Computed properties of Co2Ti2NiCuAl6 (Pmm2)

Co2Ti2NiCuAl6 was built from Co2Ni3CuAl6 (Pmm2; itself made from NiAl by substitution) by replacing 66.7% of the Ni by Pt in an ordered pattern, then replacing Pt by Ti.

Method
The geometry is from PBEsol (VASP, 500 eV cutoff) under symmetry constraints. Values from the machine-learned potential MACE-MPA-0 follow a separate relaxation.

Computing times, on virtual CPUs of a shared server
Method | k-points | One run
PBEsol (VASP) | 11×8×3 | 2.2 min on 4 CPUs
r2SCAN (VASP) | 11×8×3 | 10 min on 4 CPUs
MACE-MPA-0 | n/a | under 1 s on 1 CPU
One run is the wall time to compute the 12-atom cell from scratch, at fixed geometry with those k-points, plus any analysis of its bands, orbitals and charges, which differs between methods.

The cell's proportions changed by 23% as it relaxed. The density of states is a broadened average over interpolated bands, and can be 20% or more from the value at the Fermi level itself. The properties listed below are for a state with no moment on Co or Ni.

Properties
Property | Method and value
Formation energy (eV/atom) | PBEsol gives −0.378, MACE-MPA-0 gives −0.398
Volume per atom (Å³) | PBEsol gives 13.28, MACE-MPA-0 gives 13.63
Bulk modulus (GPa) | MACE-MPA-0 gives 147
Density of states within 0.4 eV of E_F (states/eV per atom) | PBEsol gives 0.69

It has no band gap in PBEsol, and the states at the Fermi level are mainly Co d and Ti d.

Stability
At 0 K, MACE-MPA-0 finds no imaginary vibration in a supercell of 48 atoms.

Structure
The crystal is orthorhombic (Pmm2). Its primitive cell in extended XYZ format, in Å:
12
Lattice="0 0 -3.6082 0 3.8368 0 11.5095 0 0" pbc="T T T"
Al 0.115 1.918 -1.804
Al 1.806 0 -1.804
Al 3.802 1.918 -1.804
Al 5.747 0 -1.804
Al 7.62 1.918 -1.804
Al 9.677 0 -1.804
Co 11.496 0 0
Co 1.948 1.918 0
Ti 3.763 0 0
Ti 9.64 1.918 0
Ni 5.851 1.918 0
Cu 7.592 0 0